Trigonal FeIr3Ni2 from first principles

This crystal was derived from RuCo3Ni2 (P3m1; itself made from Co by substitution) by replacing Co by Ir, then replacing Ru by Fe.

VASP relaxed the cell in PBEsol, with PBE PAW potentials (Fe, Ni, Ir), a 500 eV cutoff, Gaussian smearing of 0.1 eV. A copy was also relaxed with the machine-learned potential PET-OMat-S, r2SCAN (our DFT code) and RPBE (our DFT code).

Computing times, on virtual CPUs of a shared Intel Xeon (Granite Rapids) server
Method | k-points | One run
PBEsol (VASP) | 15×15×3 | not given
RPBE (our DFT code) | 15×15×3 | 24 s on 1 CPU
r2SCAN (our DFT code) | 15×15×3 | 2.5 min on 1 CPU
PET-OMat-S | n/a | under 1 s on 1 CPU
One run is the wall time to compute the 6-atom cell from scratch, at fixed geometry with those k-points, plus any analysis of its bands, orbitals and charges, which differs between methods.

The density of states is a broadened average over interpolated bands, and can be 20% or more from the value at the Fermi level itself. The properties listed below are for a state with no moment on Fe or Ni.

data_FeIr3Ni2
_symmetry_space_group_name_H-M 'P3m1'
_symmetry_Int_Tables_number 156
_cell_length_a 2.652
_cell_length_b 2.652
_cell_length_c 12.236
_cell_angle_alpha 90
_cell_angle_beta 90
_cell_angle_gamma 120
loop_
_atom_site_label
_atom_site_fract_x
_atom_site_fract_y
_atom_site_fract_z
Ir1 0.6667 0.3333 0.2491
Ir2 0.6667 0.3333 0.5751
Ir3 0.3333 0.6667 0.7583
Ni1 0.3333 0.6667 0.0814
Ni2 0.6667 0.3333 0.925
Fe1 0.3333 0.6667 0.411

Property | Method and value
Formation energy (eV/atom) | PBEsol gives 0.054, PET-OMat-S gives 0.032, r2SCAN gives 0.189, RPBE gives 0.067
Volume per atom (Å³) | PBEsol gives 12.42, PET-OMat-S gives 12.87, r2SCAN gives 12.52, RPBE gives 13.09
Bulk modulus (GPa) | PET-OMat-S gives 270
Density of states at E_F (states/eV per atom) | PBEsol gives 1.47, r2SCAN gives 1.37, RPBE gives 1.60

It has no band gap in PBEsol, and the states at the Fermi level are mainly Ni d, Ir d and Fe d.

At 0 K, PET-OMat-S finds no imaginary vibration at the zone centre. In PBEsol it is unstable against its elements.